Relaxed structures: Ti5VAg8

Biaxial strain was applied to Ti5VAg8 in the (001) plane. Positive strain is tensile. Indices refer to the conventional cell of the ordered crystal (Cmmm). On the tetragonal axes of the simpler crystal in which V and Ti aren't told apart, (001) is of the type {110}. The atoms and the rest of the lattice relaxed, so that the only stress is the imposed one.

Ti5VAg8 (Cmmm), spin-polarized, not the ground state, relaxed in PBEsol:
{"group": "Cmmm", "cell": {"a": 4.632, "b": 21.265, "c": 4.632}, "sites": [["Ag", "4i", 0, 0.1415, 0], ["Ag", "4i", 0, 0.431, 0], ["Ag", "4j", 0, 0.069, 0.5], ["Ag", "4j", 0, 0.3581, 0.5], ["Ti", "2c", 0, 0.5, 0.5], ["Ti", "4i", 0, 0.2871, 0], ["Ti", "4j", 0, 0.2128, 0.5], ["V", "2a", 0, 0, 0]]}

Ti5VAg8 (Cmmm), -2.4% biaxial strain in the (001) plane, spin-polarized, not the ground state, relaxed in PBEsol:
{"group": "Cmmm", "cell": {"a": 4.521, "b": 20.755, "c": 4.699}, "sites": [["Ag", "4i", 0, 0.1413, 0], ["Ag", "4i", 0, 0.4309, 0], ["Ag", "4j", 0, 0.0691, 0.5], ["Ag", "4j", 0, 0.3581, 0.5], ["Ti", "2c", 0, 0.5, 0.5], ["Ti", "4i", 0, 0.2872, 0], ["Ti", "4j", 0, 0.2126, 0.5], ["V", "2a", 0, 0, 0]]}

Ti5VAg8 (Cmmm), -1.2% biaxial strain in the (001) plane, spin-polarized, not the ground state, relaxed in PBEsol:
{"group": "Cmmm", "cell": {"a": 4.577, "b": 21.011, "c": 4.665}, "sites": [["Ag", "4i", 0, 0.1414, 0], ["Ag", "4i", 0, 0.431, 0], ["Ag", "4j", 0, 0.0691, 0.5], ["Ag", "4j", 0, 0.3581, 0.5], ["Ti", "2c", 0, 0.5, 0.5], ["Ti", "4i", 0, 0.2872, 0], ["Ti", "4j", 0, 0.2127, 0.5], ["V", "2a", 0, 0, 0]]}

Ti5VAg8 (Cmmm), +1.2% biaxial strain in the (001) plane, spin-polarized, not the ground state, relaxed in PBEsol:
{"group": "Cmmm", "cell": {"a": 4.688, "b": 21.521, "c": 4.598}, "sites": [["Ag", "4i", 0, 0.1416, 0], ["Ag", "4i", 0, 0.431, 0], ["Ag", "4j", 0, 0.069, 0.5], ["Ag", "4j", 0, 0.358, 0.5], ["Ti", "2c", 0, 0.5, 0.5], ["Ti", "4i", 0, 0.2869, 0], ["Ti", "4j", 0, 0.213, 0.5], ["V", "2a", 0, 0, 0]]}

Ti5VAg8 (Cmmm), +2.4% biaxial strain in the (001) plane, spin-polarized, not the ground state, relaxed in PBEsol:
{"group": "Cmmm", "cell": {"a": 4.744, "b": 21.776, "c": 4.563}, "sites": [["Ag", "4i", 0, 0.1418, 0], ["Ag", "4i", 0, 0.431, 0], ["Ag", "4j", 0, 0.069, 0.5], ["Ag", "4j", 0, 0.3579, 0.5], ["Ti", "2c", 0, 0.5, 0.5], ["Ti", "4i", 0, 0.2867, 0], ["Ti", "4j", 0, 0.2132, 0.5], ["V", "2a", 0, 0, 0]]}

Ti5VAg8 (Cmmm), +2.4% biaxial strain in the (001) plane, other dimensions held, spin-polarized, not the ground state, relaxed in PBEsol:
{"group": "Cmmm", "cell": {"a": 4.744, "b": 21.776, "c": 4.632}, "sites": [["Ag", "4i", 0, 0.1417, 0], ["Ag", "4i", 0, 0.4311, 0], ["Ag", "4j", 0, 0.0689, 0.5], ["Ag", "4j", 0, 0.358, 0.5], ["Ti", "2c", 0, 0.5, 0.5], ["Ti", "4i", 0, 0.2869, 0], ["Ti", "4j", 0, 0.2131, 0.5], ["V", "2a", 0, 0, 0]]}
